Crystal record: TiVCd (I4mm)

TiVCd was derived from ScVCd (I4mm; itself made from Ti2Cd by substitution) by replacing Sc by Ti.

We optimised the atoms and lattice with plane-wave PBEsol, keeping the symmetry.

Computing times, on virtual CPUs of a shared Intel Xeon (Granite Rapids) server
Method | k-points | One run
PBEsol | 13×13×13 | 1.8 min on 1 CPU
r2SCAN | 13×13×13 | 77 s on 1 CPU
One run is the wall time to compute the 3-atom cell from scratch, at fixed geometry with those k-points, plus any analysis of its bands, orbitals and charges, which differs between methods.

A machine-learned potential finds that this structure, once disturbed, distorts and gains at least 29 meV per atom. The density of states is a broadened average over interpolated bands, and can be 20% or more from the value at the Fermi level itself. The Fermi velocity is from interpolated bands, which at times puts it 10 to 20% too low.

Tetragonal, I4mm (No. 107), with a = 2.712 Å, c = 13.261 Å
Ti 2a (0, 0, 0.6766)
V 2a (0, 0, 0.3266)
Cd 2a (0, 0, 0.9968)

Property | PBEsol
Formation energy (eV/atom) | 0.097
Volume per atom (Å³) | 16.25
Density of states at E_F (states/eV per atom) | 1.03
Mean Fermi velocity (10⁵ m/s) | 2.5

It has no band gap in PBEsol, and the states at the Fermi level are mainly V d and Ti d. The machine-learned potential SevenNet-l3i5 has no result, as it relaxes the parent to another structure.

In PBEsol it is unstable against its elements.